Relaxed structures: BeO

One point defect at a time was put into BeO: Be vacancy; O vacancy. The perfect cell has 32 atoms. Its lattice was held, and the atoms relaxed.

A neutral Be vacancy in BeO (P42/mnm), 32-atom cell, spin-polarized, relaxed in PBEsol:
{"group": "Imm2", "cell": {"a": 6.517, "b": 10.75, "c": 6.517}, "sites": [["Be", "2a", 0, 0, 0.3265], ["Be", "2a", 0, 0, 0.6729], ["Be", "2b", 0, 0.5, 0.3346], ["Be", "4d", 0, 0.2504, 0.3265], ["Be", "4d", 0, 0.2521, 0.6702], ["Be", "8e", 0.1739, 0.1262, 0.0027], ["Be", "8e", 0.174, 0.3762, 0.0013], ["O", "4c", 0.1876, 0, 0.5004], ["O", "4c", 0.2022, 0.5, 0.4777], ["O", "4d", 0, 0.1251, 0.1891], ["O", "4d", 0, 0.1259, 0.8109], ["O", "4d", 0, 0.3658, 0.8223], ["O", "4d", 0, 0.3749, 0.1904], ["O", "8e", 0.1881, 0.2498, 0.5004]]}

A neutral O vacancy in BeO (P42/mnm), 32-atom cell, relaxed in PBEsol:
{"group": "Imm2", "cell": {"a": 6.517, "b": 10.75, "c": 6.517}, "sites": [["Be", "4c", 0.1713, 0, 0.4948], ["Be", "4c", 0.1737, 0.5, 0.5015], ["Be", "4d", 0, 0.1201, 0.1788], ["Be", "4d", 0, 0.1249, 0.8268], ["Be", "4d", 0, 0.375, 0.1734], ["Be", "4d", 0, 0.3751, 0.8263], ["Be", "8e", 0.1735, 0.2498, 0.5003], ["O", "2a", 0, 0, 0.683], ["O", "2b", 0, 0.5, 0.3116], ["O", "2b", 0, 0.5, 0.6888], ["O", "4d", 0, 0.2489, 0.3111], ["O", "4d", 0, 0.2499, 0.6889], ["O", "8e", 0.188, 0.1245, 0.0013], ["O", "8e", 0.1891, 0.3753, 0.999]]}
